Crystal record: TaNbO4 (R3m)

TaNbO4 was built from TaS2 (R3m) by making a 1 + 1 superlattice of Ta and Nb (0001) planes, then replacing S by O.

The DFT code relaxed the cell in r2SCAN+D3(BJ), with the DFT code's soft PAW datasets, plane waves to 500 eV, Gaussian smearing of 0.1 eV. That geometry also served for the hybrid HISS+SOC. A copy was also relaxed with the hybrid HSE06+D3(BJ) and rVV10.

Computing times, on virtual CPUs of a shared AMD EPYC server
Method | k-points | One run
r2SCAN+D3(BJ) | 14×14×14 | 2.9 min on 1 CPU
rVV10 | 14×14×14 | 2 min on 1 CPU
r2SCAN | 14×14×14 | 2.1 min on 1 CPU
HISS+SOC | 11×11×11 | 11 min on 16 CPUs
HSE06+D3(BJ) | 11×11×11 | 70 s on 8 CPUs
PBEsol+DMFT (w2dynamics) | 14×14×14 | not given
One run is the wall time to compute the 6-atom cell from scratch, at fixed geometry with those k-points, plus any analysis of its bands, orbitals and charges, which differs between methods. DMFT's k-points and times are for primitive cells, which can have fewer atoms, and one run covers its bands and all the iterations of its loop.

A machine-learned potential finds that this structure, once disturbed, distorts and gains at least 15 meV per atom. HSE06+D3(BJ): In tests on layered crystals, this functional made a layer's own lattice about 1% too small, and put the layers about 3% too close. HSE06+D3(BJ) tends to make a metal's bands too wide and its moments too large, so a GGA is often nearer to measurement. HISS+SOC tends to make a metal's bands too wide and its moments too large, so a GGA is often nearer to measurement. HISS is a doubly range-separated hybrid on PBE, with exact exchange only at middle range. The density of states is a broadened average over interpolated bands, and can be 20% or more from the value at the Fermi level itself.

The crystal is trigonal (R3m). Its primitive cell in extended XYZ format, in Å:
6
Lattice="2.9968 0 0 -1.4984 2.5953 0 0 -1.7302 9.4863" pbc="T T T"
O 0 0 8.381
O 0 1.73 3.57
O 1.498 -0.865 5.906
O 1.498 0.865 1.078
Nb 1.498 0.865 9.473
Ta 0 0 4.738

Property | Method and value
Formation energy (eV/atom) | r2SCAN+D3(BJ) gives −2.447, HSE06+D3(BJ) gives −2.212, rVV10 gives −2.411
Volume per atom (Å³) | r2SCAN+D3(BJ) gives 12.30, HSE06+D3(BJ) gives 11.85, rVV10 gives 12.63
Density of states at E_F (states/eV per atom) | r2SCAN+D3(BJ) gives 0.88, HSE06+D3(BJ) gives 0.71, rVV10 gives 0.94, HISS+SOC gives 0.74

It has no band gap in r2SCAN+D3(BJ), and the states at the Fermi level are mainly Ta d, Nb d and O p. It has none in HISS+SOC or HSE06+D3(BJ) either. Dynamical mean-field theory (PBEsol+DMFT in w2dynamics; U = 3.1 eV and J = 0.48 eV on Nb d; a static U of 8 eV on O p) describes the paramagnet at 600 K. Such results depend on U and J, and some true Mott insulators stay metals. The paramagnet is a Fermi liquid. It has a mass enhancement of 1.1 and no large unscreened d moment.

At 0 K, r2SCAN+D3(BJ) finds a vibration that is very soft or unstable.